Crystal record: YRu4Si6 (I-42m)

YRu4Si6 was modelled from YRu4Sn6 (I-42m) by replacing Sn by Si.

How was it computed?
The geometry is from r2SCAN (VASP, 450 eV cutoff) under symmetry constraints. Values from the machine-learned potential PET-OMat-S follow a separate relaxation.

Computing times, on virtual CPUs of a shared Intel Xeon server
Method | k-points | One run
r2SCAN (VASP) | 6×6×6 | not given
r2SCAN (GPAW) | 6×6×6 | 2.7 min on 6 CPUs
MS-B86bl (VASP) | 6×6×6 | not given
PET-OMat-S | n/a | under 1 s on 1 CPU
One run is the wall time to compute the 11-atom cell from scratch, at fixed geometry with those k-points, plus any analysis of its bands, orbitals and charges, which differs between methods.

The density of states is a broadened average over interpolated bands, and can be 20% or more from the value at the Fermi level itself.

Where are the atoms?
The crystal is tetragonal (I-42m). Its primitive cell in extended XYZ format, in Å:
11
Lattice="-3.1626 3.1626 4.4188 3.1626 -3.1626 4.4188 3.1626 3.1626 -4.4188" pbc="T T T"
Y 0 0 0
Ru 1.094 -1.094 3.629
Ru 2.069 2.069 0.79
Ru -1.094 1.094 3.629
Ru 1.094 1.094 5.208
Si 3.163 0 0
Si 0 3.163 0
Si 1.155 -1.155 6.149
Si 2.008 2.008 -1.73
Si -1.155 1.155 6.149
Si 1.155 1.155 2.689

What does the calculation predict?
Method | Formation energy (eV/atom) | Volume per atom (Å³) | Bulk modulus (GPa) | Density of states within 0.4 eV of E_F (states/eV per atom)
r2SCAN | −0.580 | 16.07 | n/a | 0.35
PET-OMat-S | −0.522 | 16.30 | 159 | n/a

It has no band gap in r2SCAN, and the states at the Fermi level are mainly Ru d.

What is known of its stability?
At 0 K, PET-OMat-S finds no imaginary vibration at the zone centre.